Relaxed structures: LiScPb2O6

A uniaxial stress strained LiScPb2O6 along [11-20]. Positive strain is tensile. The atoms and the rest of the lattice relaxed, so that the only stress is the imposed one.

LiScPb2O6 (R3), -0.8% uniaxial strain along [11-20], relaxed in r2SCAN:
10
Lattice="2.7071 -1.583 4.87 -0.0019 3.1609 4.8694 -2.7106 -1.5829 4.872" pbc="T T T"
Pb 0.003 0 4.121
Li 0 3.153 4.881
O -0.819 -1.373 5.702
O 1.588 -0.027 5.699
O -0.77 1.395 5.702
Sc -0.004 -0.005 7.201
O 0.783 -1.689 8.076
O -1.845 0.153 8.083
O 1.048 1.529 8.079
Pb -0.008 0.003 11.414

LiScPb2O6 (R3), -0.8% uniaxial strain along [11-20], relaxed in PBEsol:
10
Lattice="2.7065 -1.5823 4.8627 -0.0017 3.1603 4.8622 -2.7098 -1.5823 4.8646" pbc="T T T"
Pb 0.003 0 4.108
Li 0 3.153 4.856
O -0.827 -1.362 5.699
O 1.583 -0.039 5.696
O -0.755 1.397 5.699
Sc -0.003 -0.005 7.192
O 0.769 -1.687 8.069
O -1.837 0.164 8.076
O 1.053 1.517 8.073
Pb -0.008 0.004 11.387

LiScPb2O6 (R3), -0.8% uniaxial strain along [11-20], relaxed in r2SCAN+rVV10:
10
Lattice="2.6981 -1.5774 4.84 -0.0019 3.1508 4.8398 -2.7018 -1.5773 4.842" pbc="T T T"
Pb 0.003 0 4.09
O -0.829 -1.365 5.668
O 1.587 -0.039 5.666
O -0.758 1.4 5.668
Sc -0.003 -0.005 7.162
O 0.771 -1.688 8.036
O -1.839 0.163 8.043
O 1.052 1.52 8.04
Li -2.703 1.566 9.671
Pb -0.008 0.004 11.332

LiScPb2O6 (R3), +0.8% uniaxial strain along [11-20], relaxed in r2SCAN:
10
Lattice="2.7544 -1.5707 4.8509 0.0018 3.1455 4.8513 -2.7507 -1.5706 4.8488" pbc="T T T"
Li -0.002 0.007 0.019
Pb -0.003 0 4.097
O -0.815 -1.367 5.677
O 1.603 -0.019 5.68
O -0.785 1.391 5.677
Sc 0.004 0.005 7.174
O 0.806 -1.677 8.048
O -1.863 0.153 8.04
O 1.072 1.529 8.044
Pb 0.008 -0.004 11.366

LiScPb2O6 (R3), +0.8% uniaxial strain along [11-20], relaxed in PBEsol:
10
Lattice="2.7537 -1.5704 4.8439 0.0017 3.1446 4.8441 -2.75 -1.5703 4.8418" pbc="T T T"
Pb -0.003 0 4.085
O -0.823 -1.356 5.674
O 1.597 -0.032 5.676
O -0.773 1.392 5.674
Sc 0.004 0.005 7.165
O 0.793 -1.675 8.041
O -1.855 0.164 8.034
O 1.077 1.516 8.037
Li 0.002 -3.133 9.689
Pb 0.008 -0.004 11.341

LiScPb2O6 (R3), +0.8% uniaxial strain along [11-20], relaxed in r2SCAN+rVV10:
10
Lattice="2.7454 -1.5659 4.8209 0.0018 3.1347 4.8207 -2.7416 -1.5658 4.8187" pbc="T T T"
Pb -0.003 0 4.066
O -0.825 -1.36 5.643
O 1.601 -0.032 5.645
O -0.774 1.395 5.643
Sc 0.004 0.004 7.135
O 0.795 -1.676 8.008
O -1.857 0.162 8.001
O 1.078 1.518 8.004
Li 0.002 -3.125 9.637
Pb 0.009 -0.005 11.283

LiScPb2O6 (R3), +1.6% uniaxial strain along [11-20], relaxed in r2SCAN:
10
Lattice="2.7784 -1.5655 4.842 0.0036 3.1381 4.8422 -2.7704 -1.5651 4.8376" pbc="T T T"
Pb -0.005 0 4.086
Li 2.773 -1.551 4.864
O -0.812 -1.365 5.665
O 1.611 -0.015 5.671
O -0.792 1.389 5.665
Sc 0.008 0.009 7.161
O 0.817 -1.672 8.035
O -1.872 0.153 8.02
O 1.084 1.528 8.028
Pb 0.017 -0.008 11.343

LiScPb2O6 (R3), +1.6% uniaxial strain along [11-20], relaxed in PBEsol:
10
Lattice="2.7779 -1.5654 4.8357 0.0036 3.1367 4.8355 -2.7695 -1.5647 4.8311" pbc="T T T"
Pb -0.005 0 4.074
O -0.82 -1.354 5.663
O 1.605 -0.028 5.667
O -0.78 1.39 5.662
Sc 0.008 0.008 7.153
O 0.806 -1.67 8.029
O -1.864 0.162 8.014
O 1.089 1.515 8.021
Li 0.003 -3.116 9.673
Pb 0.018 -0.009 11.32

LiScPb2O6 (R3), +1.6% uniaxial strain along [11-20], relaxed in r2SCAN+rVV10:
10
Lattice="2.7692 -1.5606 4.8115 0.0036 3.1274 4.8115 -2.7614 -1.5603 4.8072" pbc="T T T"
Pb -0.005 0 4.054
O -0.822 -1.358 5.63
O 1.609 -0.028 5.636
O -0.782 1.393 5.631
Sc 0.008 0.008 7.122
O 0.806 -1.671 7.994
O -1.866 0.162 7.98
O 1.09 1.517 7.987
Li 0.003 -3.107 9.619
Pb 0.017 -0.009 11.26

LiScPb2O6 (R3), +1.6% uniaxial strain along [11-20], other dimensions held, relaxed in r2SCAN:
10
Lattice="2.7744 -1.5766 4.8601 0 3.1531 4.8601 -2.7744 -1.5766 4.8601" pbc="T T T"
Li -0.005 0.01 0.037
Pb -0.006 -0.001 4.104
O -0.809 -1.375 5.688
O 1.606 -0.01 5.692
O -0.802 1.384 5.688
Sc 0.001 0.004 7.187
O -1.88 0.144 8.049
O 0.816 -1.681 8.059
O 1.072 1.536 8.052
Pb 0.006 -0.01 11.396

LiScPb2O6 (R3), +1.6% uniaxial strain along [11-20], other dimensions held, relaxed in PBEsol:
10
Lattice="2.7737 -1.5762 4.8528 0 3.1524 4.8528 -2.7737 -1.5762 4.8528" pbc="T T T"
Pb -0.006 -0.001 4.092
Li 2.769 -1.566 4.873
O -0.817 -1.365 5.685
O 1.6 -0.023 5.688
O -0.789 1.386 5.685
Sc 0.001 0.004 7.177
O -1.872 0.154 8.042
O 1.078 1.524 8.045
O 0.803 -1.679 8.052
Pb 0.006 -0.01 11.37

LiScPb2O6 (R3), +1.6% uniaxial strain along [11-20], other dimensions held, relaxed in r2SCAN+rVV10:
10
Lattice="2.7653 -1.5714 4.8304 0 3.1428 4.8304 -2.7653 -1.5714 4.8304" pbc="T T T"
Pb -0.006 -0.001 4.074
Li 2.761 -1.561 4.844
O -0.819 -1.368 5.654
O 1.604 -0.022 5.658
O -0.791 1.389 5.655
Sc 0.001 0.004 7.149
O 0.804 -1.68 8.02
O -1.874 0.153 8.01
O 1.078 1.525 8.013
Pb 0.006 -0.01 11.314
